Relaxed structures from a DFT study of interstitial As in BN (P63/mmc)

They can include metastable forms and reference structures, such as a clean host or a free molecule. Learned potentials proposed many of the starting structures, and made any amorphous part.

A periodic cell (AsB100N100, net moment 1 μB), relaxed in r2SCAN+rVV10:
201
Lattice="12.5026 0 0 6.2513 10.8276 0 0 0 13.0573" pbc="T T T"
N 1.28 0.716 1.04
B 12.529 1.457 0.985
N 12.513 2.913 1.05
N 11.265 0.727 1.107
B 2.513 1.445 1.28
B 10.008 1.451 1.294
N 10.012 2.893 1.342
B 11.263 3.62 1.271
B 13.76 3.618 1.29
B 7.517 10.109 1.267
B 17.513 10.106 1.301
N 2.503 2.889 1.365
N 6.262 9.39 1.35
N 3.755 0.726 1.462
N 8.769 0.73 1.467
B 7.513 1.448 1.55
B 3.752 3.609 1.526
B 8.763 3.612 1.505
N 11.261 5.053 1.459
N 13.76 5.052 1.481
B 10.011 5.776 1.548
B 12.511 5.777 1.514
B 6.26 7.948 1.516
B 8.758 7.946 1.547
N 8.757 9.39 1.454
N 16.269 9.394 1.48
B 10.009 10.11 1.501
B 15.016 10.113 1.519
N 6.26 0.727 1.591
B 5.006 1.447 1.553
N 5.005 2.891 1.578
N 7.512 2.891 1.567
B 6.258 3.612 1.603
N 3.755 5.053 1.594
N 6.258 5.056 1.623
N 8.76 5.055 1.567
B 5.007 5.778 1.618
B 7.509 5.778 1.601
B 15.009 5.777 1.574
N 5.011 7.226 1.59
N 7.508 7.224 1.572
N 10.009 7.222 1.589
N 12.51 7.22 1.605
N 15.012 7.223 1.611
B 11.26 7.944 1.598
B 13.762 7.944 1.614
B 16.264 7.948 1.572
N 11.26 9.39 1.593
N 13.766 9.39 1.607
B 12.513 10.111 1.599
As 12.274 1.31 3.437
N 6.245 3.604 4.925
B 3.746 5.047 4.947
B 6.247 5.047 4.92
N 4.996 5.767 4.912
N 7.498 5.769 4.933
N 14.997 5.766 4.947
B 9.998 7.213 4.949
B 12.498 7.21 4.93
B 14.997 7.211 4.929
N 11.247 7.935 4.922
N 13.746 7.934 4.912
B 11.245 9.38 4.943
B 13.752 9.381 4.942
N 12.495 10.099 4.93
B 6.245 0.715 4.96
N 4.995 1.439 4.974
N 7.488 1.44 5.006
B 4.997 2.882 4.961
B 7.494 2.882 4.991
N 3.746 3.604 4.997
N 8.743 3.606 5.048
B 8.747 5.046 4.983
N 9.998 5.768 4.978
N 12.497 5.765 5
B 4.994 7.21 4.974
B 7.496 7.211 4.979
N 6.246 7.929 5.039
N 8.747 7.934 4.979
N 16.246 7.927 4.982
N 9.993 10.101 5.017
N 14.997 10.099 5.027
B 3.752 0.718 5.073
B 8.737 0.72 5.116
B 11.245 5.046 5.068
B 13.752 5.051 5.053
B 8.745 9.376 5.073
B 16.248 9.368 5.101
B 11.215 0.701 5.16
N 2.515 1.443 5.24
B 2.507 2.887 5.165
B 9.978 2.876 5.212
N 11.242 3.609 5.24
N 13.761 3.617 5.231
B 6.233 9.364 5.203
N 7.498 10.091 5.237
B 1.282 0.707 5.331
N 9.954 1.446 5.302
B 12.508 2.919 5.335
N 17.485 10.06 5.29
N 12.511 1.445 5.496
N 3.761 0.726 8.234
N 6.26 0.726 8.206
N 8.759 0.724 8.235
B 5.011 1.448 8.215
B 7.511 1.447 8.21
B 10.009 1.447 8.24
N 2.51 2.892 8.243
N 5.011 2.892 8.198
N 7.511 2.891 8.201
N 10.01 2.893 8.24
B 3.761 3.614 8.21
B 6.262 3.614 8.187
B 8.76 3.614 8.21
B 11.259 3.615 8.244
B 13.763 3.615 8.246
N 3.76 5.058 8.194
N 6.26 5.058 8.177
N 8.761 5.058 8.196
N 11.261 5.059 8.221
N 13.762 5.058 8.224
B 5.01 5.78 8.185
B 7.511 5.779 8.187
B 10.011 5.78 8.205
B 12.511 5.78 8.214
B 15.012 5.779 8.203
N 5.01 7.224 8.196
N 7.511 7.222 8.199
N 10.011 7.223 8.2
N 12.511 7.223 8.195
N 15.011 7.223 8.193
B 6.26 7.944 8.21
B 8.761 7.944 8.208
B 11.261 7.945 8.198
B 13.761 7.945 8.195
B 16.261 7.945 8.207
N 6.26 9.387 8.244
N 8.762 9.387 8.229
N 11.261 9.388 8.205
N 13.76 9.387 8.201
N 16.26 9.387 8.233
B 10.011 10.11 8.225
B 12.511 10.11 8.202
B 15.011 10.109 8.221
B 17.511 10.11 8.243
N 1.259 0.725 8.268
N 11.259 0.726 8.273
B 2.511 1.448 8.254
B 12.508 1.446 8.272
N 12.511 2.893 8.261
B 7.51 10.107 8.251
B 1.245 0.715 11.274
B 3.744 0.717 11.336
B 8.742 0.717 11.344
B 11.242 0.715 11.277
N 2.495 1.439 11.288
N 9.992 1.438 11.298
N 12.495 1.439 11.257
B 2.494 2.883 11.305
B 9.993 2.883 11.304
B 12.495 2.886 11.272
N 8.743 3.604 11.348
N 11.243 3.606 11.289
N 13.747 3.606 11.288
B 11.244 5.049 11.337
B 13.746 5.048 11.344
B 6.243 9.378 11.315
B 8.744 9.377 11.34
N 7.494 10.098 11.292
N 17.494 10.099 11.305
B 6.243 0.716 11.38
N 4.993 1.439 11.368
N 7.493 1.438 11.37
B 4.994 2.883 11.369
B 7.494 2.882 11.368
N 3.744 3.604 11.359
N 6.244 3.604 11.385
B 3.744 5.047 11.383
B 6.244 5.048 11.392
B 8.743 5.047 11.366
N 4.994 5.77 11.403
N 7.494 5.77 11.388
N 9.993 5.769 11.367
N 12.495 5.769 11.368
N 14.997 5.769 11.382
B 4.993 7.213 11.386
B 7.493 7.213 11.374
B 9.995 7.213 11.382
B 12.495 7.212 11.396
B 14.995 7.212 11.398
N 6.243 7.935 11.364
N 8.744 7.933 11.37
N 11.245 7.935 11.399
N 13.745 7.934 11.41
N 16.245 7.935 11.388
B 11.244 9.379 11.391
B 13.745 9.378 11.399
B 16.244 9.378 11.353
N 9.994 10.1 11.364
N 12.495 10.101 11.4
N 14.994 10.1 11.373

A periodic cell (AsB100N100, charge +2, net moment 1 μB), relaxed in r2SCAN+rVV10:
201
Lattice="12.5026 0 0 6.2513 10.8276 0 0 0 13.0573" pbc="T T T"
As 12.102 1.649 0.379
N 6.239 0.716 1.632
N 4.984 2.88 1.643
B 6.231 3.607 1.631
N 6.234 5.048 1.622
B 4.987 5.768 1.63
B 7.481 5.772 1.634
N 7.487 7.215 1.646
N 9.988 7.21 1.634
N 12.492 7.204 1.642
B 11.24 7.931 1.629
B 13.743 7.931 1.639
N 11.242 9.375 1.623
N 13.747 9.378 1.643
B 12.491 10.099 1.629
N 3.735 0.713 1.724
B 4.986 1.437 1.652
B 7.478 1.443 1.694
N 7.482 2.884 1.685
B 3.742 3.602 1.695
N 3.735 5.043 1.653
N 8.733 5.05 1.685
N 13.738 5.034 1.744
B 9.978 5.773 1.695
B 12.49 5.769 1.722
B 14.995 5.767 1.674
N 4.989 7.215 1.655
N 14.993 7.209 1.651
B 6.24 7.93 1.7
B 8.737 7.934 1.655
B 16.243 7.929 1.677
N 8.739 9.38 1.731
B 9.994 10.095 1.693
B 14.989 10.098 1.727
N 8.741 0.721 1.789
N 2.488 2.873 1.837
B 8.714 3.616 1.773
N 11.235 5.041 1.785
N 6.245 9.38 1.846
N 16.25 9.385 1.751
B 2.505 1.425 1.925
B 13.771 3.613 1.881
B 7.507 10.089 1.931
B 17.497 10.066 1.893
N 11.264 0.735 2.047
B 9.943 1.454 1.983
N 12.485 2.848 2.034
N 9.965 2.894 1.972
B 11.2 3.634 1.976
N 1.271 0.697 2.193
B 12.542 1.411 2.691
N 12.504 1.447 4.411
B 1.288 0.706 4.784
B 11.226 0.709 4.781
B 12.507 2.926 4.776
B 3.762 0.722 4.948
B 6.255 0.724 4.941
B 8.746 0.721 4.94
N 2.501 1.447 4.908
N 5.005 1.447 4.939
N 7.506 1.447 4.943
N 10.009 1.446 4.877
B 2.512 2.893 4.909
B 5.007 2.89 4.937
B 7.503 2.891 4.94
B 9.998 2.896 4.902
N 3.753 3.612 4.93
N 6.256 3.613 4.928
N 8.758 3.613 4.936
N 11.259 3.611 4.873
N 13.752 3.611 4.875
B 3.755 5.059 4.936
B 6.256 5.057 4.93
B 8.756 5.06 4.943
B 11.257 5.069 4.937
B 13.757 5.067 4.935
N 5.005 5.78 4.927
N 7.507 5.779 4.931
N 10.007 5.779 4.944
N 12.507 5.78 4.932
N 15.006 5.779 4.939
B 5.004 7.222 4.938
B 7.509 7.222 4.944
B 10.009 7.225 4.947
B 12.507 7.228 4.935
B 15.005 7.224 4.943
N 6.256 7.947 4.934
N 8.757 7.945 4.949
N 11.257 7.945 4.928
N 13.757 7.945 4.928
N 16.257 7.946 4.941
B 6.258 9.381 4.913
B 8.764 9.384 4.948
B 11.259 9.387 4.933
B 13.753 9.387 4.932
B 16.249 9.384 4.938
N 7.505 10.114 4.912
N 10.007 10.11 4.94
N 12.507 10.11 4.922
N 15.006 10.11 4.931
N 17.508 10.115 4.88
N 1.235 0.718 8.026
N 11.235 0.718 8.018
B 12.487 1.439 8.022
N 12.487 2.885 8.019
N 3.734 0.719 8.111
N 6.235 0.719 8.146
N 8.735 0.719 8.091
B 2.487 1.441 8.073
B 4.985 1.441 8.139
B 7.484 1.441 8.126
B 9.982 1.441 8.053
N 2.485 2.884 8.08
N 4.985 2.884 8.147
N 7.485 2.884 8.134
N 9.985 2.885 8.06
B 3.736 3.606 8.13
B 8.733 3.607 8.112
B 11.234 3.608 8.055
B 13.739 3.608 8.066
N 3.735 5.049 8.147
N 8.735 5.049 8.137
N 11.235 5.05 8.094
N 13.737 5.049 8.109
B 9.984 5.772 8.13
B 12.486 5.772 8.119
B 14.988 5.771 8.14
N 4.985 7.215 8.144
N 7.485 7.215 8.145
N 12.486 7.215 8.149
N 14.987 7.215 8.149
B 6.235 7.934 8.126
B 8.735 7.936 8.139
B 16.237 7.935 8.136
N 6.235 9.38 8.079
N 8.735 9.38 8.111
N 13.736 9.381 8.144
N 16.237 9.38 8.104
B 7.486 10.1 8.07
B 9.986 10.102 8.127
B 14.986 10.101 8.115
B 17.487 10.099 8.064
B 6.235 3.606 8.153
N 6.235 5.049 8.159
B 4.985 5.771 8.156
B 7.484 5.771 8.153
N 9.985 7.215 8.151
B 11.235 7.937 8.153
B 13.736 7.936 8.151
N 11.235 9.38 8.152
B 12.486 10.102 8.15
N 12.51 1.446 10.925
B 11.245 0.715 11.028
B 12.51 2.907 11.035
B 1.269 0.718 11.105
N 10.004 1.446 11.147
N 2.503 1.446 11.246
B 9.997 2.896 11.189
N 11.256 3.615 11.154
N 13.752 3.609 11.235
N 7.506 10.112 11.243
N 17.508 10.115 11.229
B 8.75 0.723 11.299
B 2.509 2.89 11.28
N 8.759 3.611 11.34
B 11.256 5.062 11.305
B 13.756 5.06 11.342
B 6.26 9.384 11.275
B 16.254 9.386 11.338
B 3.756 0.723 11.358
B 6.255 0.724 11.42
N 5.003 1.446 11.422
N 7.508 1.446 11.389
B 5.005 2.889 11.417
B 7.505 2.89 11.386
N 3.751 3.611 11.396
N 6.256 3.612 11.439
B 3.753 5.056 11.421
B 6.255 5.057 11.438
B 8.756 5.057 11.388
N 5.003 5.779 11.449
N 7.507 5.779 11.439
N 10.008 5.777 11.393
N 12.506 5.776 11.367
N 15.004 5.777 11.424
B 5.005 7.223 11.419
B 7.506 7.223 11.416
B 10.007 7.223 11.42
B 12.506 7.224 11.419
B 15.005 7.223 11.432
N 6.255 7.949 11.393
N 8.756 7.946 11.422
N 11.257 7.943 11.436
N 13.756 7.944 11.44
N 16.257 7.947 11.42
B 8.758 9.388 11.356
B 11.257 9.387 11.426
B 13.755 9.387 11.418
N 10.006 10.109 11.39
N 12.507 10.109 11.436
N 15.008 10.111 11.363

A periodic cell (AsB48N48, charge +3), relaxed in r2SCAN+rVV10:
97
Lattice="3.7508 -6.4965 6.5286 -7.5016 0 6.5286 -5.001 -8.662 0" pbc="T T T"
B -4.999 -7.16 1.282
B -1.294 -0.745 1.284
N -3.755 -7.939 1.409
N 0.001 -1.433 1.412
B -2.469 -7.194 1.548
B -3.745 -5.035 1.542
B -2.507 -2.89 1.54
B 0 -2.919 1.547
N -2.504 -5.769 1.587
B -1.247 -5.048 1.633
N -3.752 -3.602 1.589
N -1.253 -3.601 1.588
As -5.009 -8.638 3.293
N -2.497 -11.514 4.941
N -8.745 -9.35 4.947
N 0.001 -7.184 4.907
B 0.002 -5.742 4.926
N 1.252 -5.018 4.912
B -6.251 -3.569 4.882
B -3.755 -3.572 4.925
N -4.997 -2.854 4.873
B -5.002 -1.412 4.876
B -3.739 -12.248 4.983
B -7.53 -10.09 5.021
B -2.465 -10.089 5.009
N -1.248 -9.35 4.952
B -8.763 -7.906 4.98
B -1.233 -7.908 4.992
B -7.509 -5.726 4.987
B -5 -5.703 5.022
B -2.494 -5.731 5.016
N -6.248 -5.02 4.952
N -3.749 -5.02 4.968
N -1.249 -5.019 4.962
B -1.255 -3.586 5.015
N -2.497 -2.852 4.973
N -4.997 -11.528 5.105
N -7.51 -7.177 5.102
N -2.487 -7.18 5.111
N -6.241 -9.346 5.164
N -3.753 -9.345 5.158
N -4.999 -7.192 5.155
B -4.995 -10.128 5.282
B -6.298 -7.877 5.281
B -3.7 -7.879 5.282
B -11.204 -9.407 7.832
N -2.493 -14.436 7.93
N -1.251 -12.256 7.98
N -9.991 -10.107 8.007
N 1.24 -7.938 7.973
B -3.783 -13.691 8.069
N -3.747 -12.267 8.135
B -2.506 -11.53 8.095
B -8.737 -9.381 8.119
B -0.016 -7.213 8.088
N 0.003 -5.771 8.127
N -6.252 -3.601 8.143
B -4.991 -2.896 8.113
N -6.25 -12.266 8.214
B -7.501 -11.547 8.204
B -5.006 -11.545 8.2
N -7.499 -10.101 8.188
N -5.002 -10.102 8.201
N -2.503 -10.098 8.165
B -6.251 -9.377 8.228
B -3.753 -9.376 8.218
B -1.252 -9.375 8.152
N -8.756 -7.937 8.151
N -6.255 -7.933 8.214
N -3.752 -7.933 8.214
N -1.252 -7.934 8.171
B -7.501 -7.208 8.214
B -5.002 -7.209 8.242
B -2.501 -7.207 8.219
N -7.506 -5.768 8.215
N -5.006 -5.768 8.229
N -2.5 -5.767 8.228
B -6.253 -5.051 8.208
B -3.751 -5.05 8.226
B -1.255 -5.045 8.199
N -3.75 -3.606 8.192
B -7.498 -14.403 11.382
N -8.75 -13.683 11.401
N -6.248 -13.682 11.429
B -8.742 -12.24 11.405
B -6.25 -12.236 11.412
N -7.5 -11.515 11.395
N -5 -11.516 11.428
B -7.491 -10.075 11.411
B -4.999 -10.072 11.391
N -6.247 -9.35 11.384
N -3.748 -9.35 11.387
B -6.251 -7.909 11.39
B -3.749 -7.908 11.367
N -4.999 -7.185 11.392
N -2.497 -7.185 11.395
B -5 -5.743 11.386

A periodic cell (AsB100N100, net moment 1 μB), relaxed in r2SCAN+rVV10:
201
Lattice="12.5026 0 0 6.2513 10.8276 0 0 0 13.0573" pbc="T T T"
N 1.241 0.739 1.49
N 3.745 0.739 1.497
B 2.493 1.46 1.48
B 4.995 1.461 1.527
B 12.494 1.462 1.513
N 2.494 2.906 1.466
N 4.995 2.906 1.522
N 12.492 2.906 1.497
B 3.745 3.629 1.496
B 13.743 3.63 1.486
N 3.744 5.074 1.528
N 13.745 5.075 1.51
B 14.996 5.796 1.535
B 7.494 10.124 1.548
N 6.245 0.741 1.577
N 8.746 0.741 1.616
N 11.244 0.741 1.566
B 7.495 1.462 1.603
B 9.994 1.463 1.594
N 7.495 2.906 1.602
N 9.995 2.906 1.591
B 6.245 3.628 1.567
B 8.746 3.628 1.615
B 11.244 3.629 1.558
N 6.245 5.073 1.593
N 8.746 5.072 1.628
N 11.247 5.073 1.583
B 4.995 5.795 1.574
B 7.496 5.795 1.621
B 9.996 5.794 1.617
B 12.495 5.796 1.561
N 4.994 7.238 1.603
N 7.495 7.238 1.622
N 9.997 7.238 1.624
N 12.497 7.239 1.593
N 14.996 7.24 1.58
B 6.244 7.959 1.608
B 8.746 7.959 1.612
B 11.246 7.96 1.608
B 13.746 7.961 1.6
B 16.246 7.96 1.601
N 6.244 9.403 1.589
N 8.745 9.403 1.574
N 11.247 9.404 1.589
N 13.747 9.403 1.618
N 16.247 9.404 1.617
B 9.995 10.124 1.55
B 12.497 10.125 1.597
B 14.997 10.126 1.622
B 17.497 10.126 1.592
N 2.502 1.404 4.318
B 2.481 2.861 4.292
N 13.732 3.61 4.319
N 3.753 3.596 4.389
B 13.75 5.043 4.548
B 1.257 0.704 4.562
B 3.752 0.703 4.551
N 5.004 1.431 4.63
N 12.514 1.436 4.647
B 5.013 2.872 4.577
B 12.503 2.881 4.565
B 3.755 5.051 4.574
N 15.006 5.766 4.62
N 5.001 5.76 4.747
N 12.511 5.763 4.747
N 10.007 10.098 4.745
B 6.255 0.714 4.801
B 11.266 0.717 4.807
B 7.505 2.878 4.848
N 6.25 3.596 4.752
N 11.262 3.599 4.759
B 6.254 5.041 4.8
B 11.26 5.043 4.8
B 5.005 7.206 4.842
B 12.511 7.207 4.842
B 15.008 7.207 4.79
B 6.259 9.376 4.846
B 8.758 9.374 4.793
B 11.258 9.377 4.845
N 7.508 10.097 4.751
B 8.76 0.715 4.9
N 7.504 1.436 4.87
N 10.012 1.436 4.872
B 10.011 2.879 4.853
N 8.757 3.599 4.896
B 8.758 5.043 4.902
N 7.503 5.762 4.893
N 10.01 5.764 4.894
B 7.507 7.208 4.895
B 10.01 7.209 4.897
N 6.255 7.929 4.89
N 8.758 7.932 4.889
N 11.26 7.932 4.891
N 13.76 7.93 4.862
N 16.258 7.928 4.86
B 13.76 9.376 4.896
B 16.261 9.376 4.892
N 12.507 10.099 4.867
N 15.01 10.098 4.912
N 17.513 10.099 4.866
As 2.874 3.124 6.665
N 9.994 7.238 8.147
N 8.743 0.742 8.155
N 11.244 0.742 8.204
B 7.495 1.464 8.24
B 9.993 1.463 8.173
N 9.995 2.907 8.181
B 8.743 3.629 8.196
N 8.743 5.072 8.17
N 11.247 5.071 8.222
B 7.488 5.792 8.217
B 9.993 5.794 8.163
N 7.493 7.239 8.178
N 12.494 7.236 8.205
B 6.243 7.961 8.202
B 8.742 7.961 8.167
B 11.243 7.959 8.168
B 13.744 7.96 8.221
N 6.243 9.405 8.188
N 8.745 9.407 8.225
N 11.243 9.404 8.204
N 13.743 9.403 8.166
N 16.244 9.405 8.166
B 12.494 10.126 8.216
B 14.994 10.126 8.158
B 17.495 10.126 8.182
N 6.246 0.74 8.299
B 12.488 1.459 8.345
N 7.5 2.906 8.265
B 11.24 3.628 8.263
N 6.243 5.074 8.337
B 12.496 5.795 8.292
N 4.995 7.247 8.283
N 14.994 7.244 8.312
B 16.246 7.963 8.253
B 7.491 10.122 8.268
B 9.996 10.127 8.293
N 1.233 0.732 8.411
N 12.482 2.904 8.41
B 6.254 3.625 8.418
B 4.994 5.809 8.43
N 3.749 0.736 8.472
B 2.484 1.433 8.541
B 5.012 1.468 8.483
B 13.713 3.638 8.546
B 3.782 3.656 8.502
N 13.743 5.08 8.474
B 15.008 5.811 8.493
N 5.038 2.897 8.631
N 3.757 5.12 8.645
N 2.48 2.9 8.725
B 8.758 0.713 11.441
B 11.259 0.712 11.446
N 10.009 1.434 11.44
N 10.009 5.766 11.448
B 10.009 7.209 11.447
N 8.759 7.931 11.446
N 11.259 7.931 11.448
B 16.26 9.374 11.446
N 15.01 10.096 11.439
N 17.511 10.096 11.441
B 1.257 0.712 11.483
B 3.759 0.712 11.501
B 6.258 0.713 11.483
N 2.507 1.435 11.509
N 5.008 1.434 11.513
N 7.508 1.435 11.465
N 12.509 1.434 11.473
B 2.51 2.88 11.53
B 5.009 2.88 11.516
B 7.508 2.879 11.483
B 10.008 2.879 11.452
B 12.508 2.878 11.487
N 6.26 3.602 11.52
N 8.759 3.601 11.46
N 11.258 3.6 11.47
N 13.758 3.601 11.515
B 3.759 5.044 11.527
B 6.259 5.045 11.511
B 8.759 5.045 11.459
B 11.258 5.044 11.469
B 13.759 5.046 11.513
N 5.01 5.766 11.527
N 7.509 5.767 11.474
N 12.508 5.766 11.485
N 15.009 5.766 11.528
B 5.009 7.208 11.486
B 7.509 7.209 11.459
B 12.509 7.209 11.466
B 15.011 7.208 11.49
N 6.258 7.931 11.462
N 13.76 7.931 11.471
N 16.261 7.931 11.473
B 6.259 9.374 11.452
B 8.759 9.374 11.46
B 11.259 9.374 11.459
B 13.76 9.374 11.451
N 7.509 10.097 11.461
N 10.009 10.095 11.476
N 12.509 10.096 11.459
N 3.759 3.6 11.551

A periodic cell (AsB100N100, charge +2, net moment 1 μB), relaxed in r2SCAN+rVV10:
201
Lattice="12.5026 0 0 6.2513 10.8276 0 0 0 13.0573" pbc="T T T"
N 6.251 9.339 1.077
B 12.502 1.475 1.246
B 7.52 10.048 1.179
B 17.483 10.048 1.173
N 1.238 0.693 1.344
N 11.262 0.693 1.342
B 6.25 7.892 1.311
N 12.501 2.884 1.405
N 5 7.199 1.449
N 8.752 9.363 1.385
N 16.25 9.363 1.371
B 2.521 1.439 1.496
B 9.979 1.439 1.493
B 11.246 3.606 1.52
B 13.756 3.606 1.516
N 7.5 7.2 1.458
B 8.754 7.913 1.468
B 16.248 7.913 1.453
B 10.005 10.09 1.519
B 14.997 10.089 1.508
N 3.744 0.707 1.566
N 6.25 0.71 1.64
N 8.755 0.707 1.559
B 5.003 1.433 1.625
B 7.497 1.433 1.623
N 2.494 2.868 1.562
N 4.997 2.873 1.644
N 7.502 2.873 1.646
N 10.006 2.867 1.566
B 3.752 3.597 1.613
B 6.25 3.595 1.639
B 8.747 3.596 1.62
N 3.749 5.037 1.61
N 6.249 5.037 1.605
N 8.751 5.037 1.625
N 11.25 5.038 1.604
N 13.752 5.039 1.597
B 5 5.755 1.561
B 7.5 5.755 1.572
B 9.999 5.761 1.611
B 12.501 5.764 1.605
B 15.003 5.761 1.597
N 9.999 7.205 1.591
N 12.501 7.207 1.627
N 15.003 7.205 1.574
B 11.251 7.927 1.607
B 13.751 7.927 1.597
N 11.248 9.373 1.608
N 13.755 9.373 1.599
B 12.501 10.095 1.621
As 12.494 0.033 3.253
B 6.253 0.73 4.906
N 4.999 1.452 4.928
N 7.506 1.451 4.92
B 5.003 2.898 4.929
B 7.503 2.897 4.918
N 6.253 3.618 4.896
N 8.755 3.619 4.929
B 3.751 5.063 4.928
B 6.253 5.061 4.914
B 8.755 5.064 4.904
B 11.255 5.069 4.944
N 5.002 5.786 4.923
N 7.503 5.787 4.908
N 10.004 5.787 4.887
N 12.504 5.786 4.912
N 15.005 5.786 4.914
B 10.007 7.228 4.893
B 12.504 7.228 4.879
B 15.001 7.228 4.912
N 8.749 7.957 4.946
N 11.252 7.952 4.87
N 13.756 7.951 4.88
B 11.257 9.391 4.899
B 13.751 9.391 4.902
N 12.504 10.114 4.886
B 3.757 0.735 5.019
B 8.748 0.734 5.011
N 3.75 3.619 4.953
B 13.754 5.069 4.961
B 4.998 7.22 5.002
B 7.508 7.22 4.99
N 16.259 7.957 4.962
B 8.774 9.387 5.028
B 16.234 9.386 5.033
N 9.999 10.118 4.965
N 15.009 10.117 4.964
N 10 1.461 5.146
B 2.506 2.911 5.074
B 10 2.911 5.055
N 11.254 3.624 5.06
N 13.753 3.624 5.076
N 6.253 7.944 5.101
N 2.505 1.461 5.157
B 12.503 2.931 5.214
N 7.494 10.132 5.184
N 17.514 10.131 5.185
B 6.254 9.354 5.263
B 1.272 0.772 5.356
B 11.232 0.773 5.352
N 12.503 1.483 5.451
N 3.75 0.71 8.211
N 6.249 0.711 8.171
N 8.749 0.711 8.206
B 2.503 1.435 8.248
B 5.001 1.433 8.191
B 7.497 1.433 8.186
B 9.995 1.435 8.239
N 2.499 2.876 8.236
N 4.999 2.876 8.184
N 7.499 2.876 8.173
N 9.999 2.877 8.221
B 3.75 3.598 8.203
B 6.249 3.597 8.173
B 8.748 3.599 8.187
B 11.248 3.601 8.236
B 13.752 3.6 8.245
N 3.749 5.041 8.182
N 6.249 5.04 8.163
N 8.75 5.041 8.162
N 11.25 5.042 8.192
N 13.751 5.042 8.201
B 4.999 5.76 8.176
B 7.499 5.76 8.166
B 9.999 5.763 8.169
B 12.501 5.764 8.185
B 15.002 5.763 8.186
N 4.999 7.206 8.178
N 7.5 7.206 8.171
N 10 7.207 8.15
N 12.501 7.207 8.154
N 15.001 7.207 8.168
B 6.249 7.923 8.195
B 8.75 7.926 8.175
B 11.251 7.928 8.155
B 13.751 7.928 8.164
B 16.25 7.926 8.185
N 6.249 9.372 8.209
N 8.749 9.372 8.191
N 11.25 9.373 8.159
N 13.751 9.373 8.164
N 16.251 9.372 8.197
B 7.502 10.092 8.239
B 10.003 10.094 8.193
B 12.5 10.095 8.168
B 14.998 10.095 8.196
B 17.499 10.093 8.24
N 1.249 0.71 8.258
N 11.249 0.71 8.255
B 12.5 1.436 8.275
N 12.501 2.878 8.271
B 1.255 0.732 11.348
B 11.251 0.732 11.346
B 5.001 7.224 11.334
B 7.505 7.224 11.341
N 6.253 7.947 11.309
N 16.254 7.948 11.348
B 6.253 9.389 11.309
B 8.759 9.39 11.344
B 16.25 9.39 11.338
N 7.504 10.114 11.334
N 17.504 10.114 11.331
B 3.756 0.73 11.391
B 6.253 0.73 11.414
B 8.751 0.73 11.388
N 2.502 1.452 11.39
N 5.003 1.452 11.42
N 7.503 1.452 11.419
N 10.004 1.452 11.391
N 12.504 1.453 11.379
B 2.503 2.899 11.397
B 5.003 2.897 11.414
B 7.503 2.896 11.417
B 10.003 2.899 11.399
B 12.504 2.902 11.385
N 3.752 3.618 11.412
N 6.253 3.618 11.418
N 8.754 3.618 11.418
N 11.254 3.619 11.402
N 13.755 3.619 11.401
B 3.752 5.062 11.392
B 6.253 5.061 11.387
B 8.754 5.062 11.399
B 11.254 5.065 11.406
B 13.755 5.064 11.402
N 5.002 5.783 11.374
N 7.503 5.783 11.378
N 10.004 5.783 11.406
N 12.504 5.784 11.412
N 15.004 5.784 11.397
B 10.006 7.226 11.387
B 12.504 7.228 11.405
B 15.003 7.226 11.378
N 8.754 7.948 11.356
N 11.254 7.949 11.405
N 13.754 7.949 11.398
B 11.256 9.391 11.397
B 13.753 9.391 11.392
N 10.005 10.114 11.381
N 12.504 10.114 11.412
N 15.004 10.114 11.374

A periodic cell (AsB48N48, charge +2, net moment 1 μB), relaxed in r2SCAN+rVV10 with forces of up to 0.13 eV/Å left:
97
Lattice="3.7508 -6.4965 6.5286 -7.5016 0 6.5286 -5.001 -8.662 0" pbc="T T T"
N -6.244 -7.946 1.529
N -2.498 -1.449 1.533
B -1.245 -0.729 1.544
B -4.998 -7.219 1.581
N -4.995 -5.779 1.578
B -3.751 -5.052 1.643
N -3.75 -3.614 1.596
B -2.5 -2.891 1.603
N 0.01 -1.446 1.617
B -3.749 -9.388 1.7
N -3.738 -7.941 1.687
N -1.248 -3.611 1.708
B 0.001 -2.887 1.699
B -2.526 -7.202 1.838
N -2.493 -5.776 1.786
B -1.254 -5.034 1.88
B -8.774 -7.955 4.432
N -7.486 -7.23 4.404
B -6.2 -7.958 4.464
B -7.488 -10.136 4.612
N -8.742 -9.397 4.554
N -6.233 -9.398 4.593
B -7.489 -5.757 4.598
N -4.987 -7.229 4.695
N -6.24 -5.064 4.724
B -5.001 -1.46 4.734
B -4.978 -10.123 4.796
B -3.734 -7.952 4.847
B -4.985 -5.777 4.756
B -6.24 -3.616 4.82
B -3.741 -3.617 4.827
N -4.989 -2.894 4.81
N -2.488 -2.893 4.794
N -4.989 -11.555 4.9
N -3.74 -9.393 4.875
N -2.491 -7.227 4.94
B -2.492 -5.78 4.935
N -3.743 -5.06 4.869
B -1.238 -3.616 4.894
B -3.736 -12.279 4.963
N -2.485 -11.558 4.965
B -2.488 -10.118 4.952
N -1.236 -9.395 4.973
B -1.242 -7.952 4.991
N 0.012 -7.227 4.966
B 0.011 -5.775 4.997
N -1.243 -5.057 4.973
N 1.264 -5.06 4.996
As -7.54 -7.898 6.637
B -3.749 -13.721 8.039
B -0.002 -7.228 8.049
N -3.752 -12.277 8.075
B -2.499 -11.555 8.088
N -2.505 -10.111 8.112
B -1.251 -9.388 8.099
N -1.256 -7.946 8.078
B -2.504 -7.224 8.127
N -2.51 -5.783 8.127
N -0.002 -5.782 8.051
B -1.255 -5.065 8.094
N -6.254 -12.283 8.169
B -5.002 -11.567 8.159
B -3.748 -9.393 8.194
N -3.765 -7.946 8.207
B -3.753 -5.064 8.22
B -7.5 -11.581 8.298
N -9.999 -10.112 8.337
N -5.004 -10.116 8.264
B -4.978 -7.208 8.344
N -5.013 -5.782 8.329
N -6.249 -3.608 8.295
N -3.751 -3.624 8.26
B -4.996 -2.9 8.29
B -6.247 -5.035 8.426
N -7.499 -10.137 8.494
B -8.759 -9.439 8.512
B -6.239 -9.443 8.468
N -8.737 -7.946 8.53
N -6.272 -7.949 8.49
N -7.503 -5.746 8.634
B -7.499 -7.165 8.775
N -6.238 -13.724 11.195
B -7.496 -14.449 11.335
B -6.242 -12.275 11.3
N -4.985 -11.561 11.275
N -2.486 -7.228 11.348
N -7.483 -11.563 11.444
B -4.985 -10.116 11.408
N -3.736 -9.395 11.408
B -3.738 -7.952 11.432
N -8.734 -13.727 11.451
B -8.738 -12.283 11.468
B -7.486 -10.119 11.49
N -6.234 -9.396 11.477
B -6.233 -7.951 11.516
N -4.985 -7.229 11.489
B -4.987 -5.783 11.499
